LuSbPNF2 (Pm)

LuSbPNF2 was derived from YTaN2F2 (P-4m2; itself made from ZrO2 by substitution) by replacing Y by Lu, then replacing Ta by Sb, then making a 2 + 2 superlattice of N and P (100) planes (on the ordered crystal's own axes).

Method
We optimised the atoms and lattice with plane-wave PBE in VASP, keeping the symmetry. For comparison we relaxed it with the machine-learned potential PET-MAD-S 1.6.

Computing times, on virtual CPUs of a shared server
Method | k-points | One run
PBE (VASP) | 6×4×3 | 2.5 min on 8 CPUs
PET-MAD-S 1.6 | n/a | under 1 s on 1 CPU
One run is the wall time to compute the 12-atom cell from scratch, at fixed geometry with those k-points, plus any analysis of its bands, orbitals and charges, which differs between methods.

An atom moved by 1.6 Å as the cell relaxed, so its bonds may not be those that it was built with. The cell's proportions changed by 52% as it relaxed. The formation energy's elemental references include orthorhombic P. PBE (VASP): With the Lu_3 pseudopotential, Lu's bonds to O and F come out up to about 1% shorter than in all-electron runs with the same functional, and volumes up to 4% smaller.

Properties
Property | PBE | PET-MAD-S 1.6
Formation energy (eV/atom) | n/a | −1.754
Volume per atom (Å³) | 18.27 | 17.96
Bulk modulus (GPa) | n/a | 60

Stability
At 0 K, PET-MAD-S 1.6 finds it unstable, with imaginary vibration in a supercell of 24 atoms (down to 29i cm⁻¹).

Structure
The crystal is monoclinic (Pm). Its primitive cell in extended XYZ format, in Å:
12
Lattice="3.7564 0 0 0 8.3105 0.4712 0 0.5885 7.0569" pbc="T T T"
P 1.878 2.158 6.678
P 0 6.789 2.312
N 1.878 1.388 3.382
N 0 7.532 5.687
F 1.878 4.843 0.653
F 1.878 4.663 3.87
F 0 3.091 1.581
F 0 4.822 5.759
Lu 1.878 3.316 2.276
Lu 1.878 5.831 5.684
Sb 0 8.872 7.347
Sb 0 0.383 3.467